Trigonal TaNbAs2 from first principles

TaNbAs2 was built from TaNbN2 (P3m1; itself made from NbN by substitution) by replacing N by As.

Method
We optimised the atoms and lattice with plane-wave r2SCAN in VASP, keeping the symmetry. For comparison we relaxed it with PBEsol (GPAW) and the machine-learned potential PET-MAD-S 1.6.

Computing times, on virtual CPUs of a shared Intel Xeon server
Method | k-points | One run
r2SCAN (VASP) | 12×12×3 | not given
PBEsol (GPAW) | 12×12×3 | 2.1 min on 8 CPUs
PET-MAD-S 1.6 | n/a | under 1 s on 1 CPU
One run is the wall time to compute the 8-atom cell from scratch, at fixed geometry with those k-points, plus any analysis of its bands, orbitals and charges, which differs between methods.

The cell's proportions changed by 61% as it relaxed. A machine-learned potential finds that this structure, once disturbed, distorts and gains at least 569 meV per atom. The density of states is a broadened average over interpolated bands, and can be 20% or more from the value at the Fermi level itself.

Structure
The crystal is trigonal (P3m1). Its primitive cell in POSCAR format:
TaNbAs2
1.0
3.061 0 0
-1.5305 2.6509 0
0 0 18.4211
As Nb Ta
4 2 2
Direct
0.3333 0.6667 0.1665
0.6667 0.3333 0.417
0.3333 0.6667 0.6673
0.6667 0.3333 0.9168
0.3333 0.6667 0.0249
0.6667 0.3333 0.2752
0.3333 0.6667 0.5263
0.6667 0.3333 0.776

Properties
Method | Formation energy (eV/atom) | Volume per atom (Å³) | Density of states at E_F (states/eV per atom)
r2SCAN | 0.168 | 18.68 | 1.24
PBEsol | 0.117 | 18.06 | 1.18
PET-MAD-S 1.6 | 0.043 | 18.79 | n/a

It has no band gap in r2SCAN, and the states at the Fermi level are mainly Nb d and Ta d.

Stability
At 0 K, PET-MAD-S 1.6 finds it unstable, with imaginary vibration at the zone centre (down to 42i cm⁻¹). In r2SCAN it is unstable against its elements.